Relaxed structures: In3P2Sb

The P and Sb atoms of In3P2Sb were arranged in different patterns on the sites that they share. All patterns used one cell of 12 atoms with 6 of these sites, and the atoms and the lattice relaxed.

In3P2Sb (F222), relaxed in PBE (VASP):
{"group": "F222", "cell": {"a": 6.179, "b": 6.181, "c": 18.577}, "sites": [["In", "4c", 0.25, 0.25, 0.25], ["In", "8h", 0.25, 0.25, 0.5951], ["P", "8g", 0, 0, 0.3273], ["Sb", "4a", 0, 0, 0]]}

In3P2Sb (F222), relaxed in PBEsol (SIESTA):
{"group": "F222", "cell": {"a": 6.126, "b": 6.126, "c": 18.381}, "sites": [["In", "4c", 0.25, 0.25, 0.25], ["In", "8h", 0.25, 0.25, 0.5948], ["P", "8g", 0, 0, 0.3275], ["Sb", "4a", 0, 0, 0]]}

In3P2Sb (C222), relaxed in PBE (VASP):
{"group": "C222", "cell": {"a": 6.178, "b": 18.514, "c": 6.199}, "sites": [["In", "4k", 0.25, 0.25, 0.7859], ["In", "8l", 0.2381, 0.078, 0.2433], ["P", "2b", 0, 0.5, 0], ["P", "2d", 0, 0, 0.5], ["P", "4g", 0, 0.162, 0], ["Sb", "4h", 0, 0.3334, 0.5]]}

In3P2Sb (C222), relaxed in PBEsol (SIESTA):
{"group": "C222", "cell": {"a": 6.123, "b": 18.336, "c": 6.137}, "sites": [["In", "4k", 0.25, 0.25, 0.7858], ["In", "8l", 0.2385, 0.0781, 0.2436], ["P", "2b", 0, 0.5, 0], ["P", "2d", 0, 0, 0.5], ["P", "4g", 0, 0.1619, 0], ["Sb", "4h", 0, 0.3332, 0.5]]}

In3P2Sb (C2221), relaxed in PBEsol (SIESTA):
{"group": "C222_1", "cell": {"a": 6.134, "b": 18.278, "c": 6.127}, "sites": [["In", "4a", 0.2219, 0.5, 0.5], ["In", "8c", 0.2393, 0.3279, 0.9767], ["P", "4b", 0, 0.2535, 0.25], ["P", "4b", 0, 0.4148, 0.75], ["Sb", "4b", 0, 0.0871, 0.75]]}
